Relaxed structures: Hf3RhCo2

Films of Hf3RhCo2 were cut with (010) or (100) faces. Each has the bulk's composition, and bare surfaces. Indices refer to the conventional cell of the ordered crystal (Cmmm). On the cubic axes of the simpler crystal in which Co and Rh aren't told apart, (010) is of the type {110} and (100) is of the type {110}. The in-plane lattice was held at the bulk's, and all atoms relaxed.

Hf3RhCo2 (Cmmm), relaxed in SG4 (VASP):
{"group": "Cmmm", "cell": {"a": 4.482, "b": 13.371, "c": 3.136}, "sites": [["Co", "4j", 0, 0.164, 0.5], ["Hf", "2a", 0, 0, 0], ["Hf", "4i", 0, 0.3277, 0], ["Rh", "2c", 0, 0.5, 0.5]]}

The (010) surface of Hf3RhCo2 (Cmmm), 13.4 Å film, relaxed in r2SCAN (VASP):
12
Lattice="3.1727 0 0 0 4.4909 0 0 0 24.2829" pbc="T T F"
Hf 0 0 6.463
Co 1.586 2.245 6.817
Rh 1.586 0 8.771
Hf 0 2.245 8.782
Hf 0 0 11.09
Co 1.586 2.245 11.061
Co 1.586 0 13.222
Hf 0 2.245 13.193
Hf 0 0 15.501
Rh 1.586 2.245 15.512
Co 1.586 0 17.465
Hf 0 2.245 17.82

The (010) surface of Hf3RhCo2 (Cmmm), 13.4 Å film, relaxed in PBEsol (VASP):
12
Lattice="3.129 0 0 0 4.4779 0 0 0 24.2829" pbc="T T F"
Hf 0 0 6.497
Co 1.565 2.239 6.835
Rh 1.565 0 8.769
Hf 0 2.239 8.806
Co 1.565 2.239 11.046
Hf 0 0 11.1
Co 1.565 0 13.237
Hf 0 2.239 13.183
Hf 0 0 15.477
Rh 1.565 2.239 15.514
Co 1.565 0 17.448
Hf 0 2.239 17.785

The (010) surface of Hf3RhCo2 (Cmmm), 13.4 Å film, relaxed in SG4 (VASP):
12
Lattice="3.1358 0 0 0 4.482 0 0 0 24.2829" pbc="T T F"
Hf 0 0 6.486
Co 1.568 2.241 6.827
Rh 1.568 0 8.764
Hf 0 2.241 8.8
Co 1.568 2.241 11.043
Hf 0 0 11.096
Co 1.568 0 13.24
Hf 0 2.241 13.187
Hf 0 0 15.483
Rh 1.568 2.241 15.519
Co 1.568 0 17.456
Hf 0 2.241 17.796

The (100) surface of Hf3RhCo2 (Cmmm), 9.0 Å film, relaxed in SG4 (VASP):
24
Lattice="13.3713 0 0 0 3.1358 0 0 0 19.7171" pbc="T T F"
Hf 2.408 0 6.457
Hf 6.686 0 6.504
Hf 10.964 0 6.457
Rh 0 1.568 6.54
Co 4.511 1.568 6.859
Co 8.86 1.568 6.859
Hf 0 0 8.584
Co 2.231 1.568 8.593
Co 11.14 1.568 8.593
Hf 4.427 0 8.815
Hf 8.944 0 8.815
Rh 6.686 1.568 8.816
Hf 2.259 0 10.902
Hf 11.113 0 10.902
Rh 0 1.568 10.901
Hf 6.686 0 11.133
Co 4.455 1.568 11.125
Co 8.917 1.568 11.125
Co 2.175 1.568 12.858
Co 11.197 1.568 12.858
Hf 0 0 13.213
Rh 6.686 1.568 13.177
Hf 4.278 0 13.26
Hf 9.093 0 13.26
